Relaxed structures: Rh2P

Films of Rh2P with (111) faces were cut to different thicknesses. Each has the bulk's composition, and bare surfaces. The in-plane lattice was held at the bulk's, and all atoms relaxed.

The (111) surface of Rh2P (Fm-3m), 9.5 Å film, relaxed in PBEsol (VASP):
9
Lattice="3.8771 0 0 -1.9385 3.3577 0 0 0 20.9141" pbc="T T F"
Rh 0 0 6.57
P 1.939 1.119 7.295
Rh 0 2.238 8.097
Rh 1.939 1.119 9.669
P 0 2.238 10.457
Rh 0 0 11.245
Rh 0 2.238 12.817
P 0 0 13.619
Rh 1.939 1.119 14.345

The (111) surface of Rh2P (Fm-3m), 12.7 Å film, relaxed in PBEsol (VASP):
12
Lattice="3.8771 0 0 -1.9385 3.3577 0 0 0 24.0797" pbc="T T F"
Rh 0 0 6.566
P 1.939 1.119 7.289
Rh 0 2.238 8.093
Rh 1.939 1.119 9.665
P 0 2.238 10.457
Rh 0 0 11.247
Rh 0 2.238 12.833
P 0 0 13.623
Rh 1.939 1.119 14.415
Rh 0 0 15.986
P 1.939 1.119 16.79
Rh 0 2.238 17.514

The (111) surface of Rh2P (Fm-3m), 15.8 Å film, relaxed in PBEsol (VASP):
15
Lattice="3.8771 0 0 -1.9385 3.3577 0 0 0 27.2454" pbc="T T F"
Rh 0 0 6.569
P 1.939 1.119 7.287
Rh 0 2.238 8.095
Rh 1.939 1.119 9.662
P 0 2.238 10.456
Rh 0 0 11.242
Rh 0 2.238 12.825
P 0 0 13.623
Rh 1.939 1.119 14.421
Rh 0 0 16.003
P 1.939 1.119 16.79
Rh 0 2.238 17.583
Rh 1.939 1.119 19.151
P 0 2.238 19.958
Rh 0 0 20.677

The (111) surface of Rh2P (Fm-3m), 19.0 Å film, relaxed in PBEsol (VASP):
18
Lattice="3.8771 0 0 -1.9385 3.3577 0 0 0 30.411" pbc="T T F"
Rh 0 0 6.571
P 1.939 1.119 7.294
Rh 0 2.238 8.098
Rh 1.939 1.119 9.667
P 0 2.238 10.459
Rh 0 0 11.243
Rh 0 2.238 12.826
P 0 0 13.622
Rh 1.939 1.119 14.414
Rh 0 0 15.997
P 1.939 1.119 16.789
Rh 0 2.238 17.586
Rh 1.939 1.119 19.168
P 0 2.238 19.952
Rh 0 0 20.744
Rh 0 2.238 22.314
P 0 0 23.117
Rh 1.939 1.119 23.84
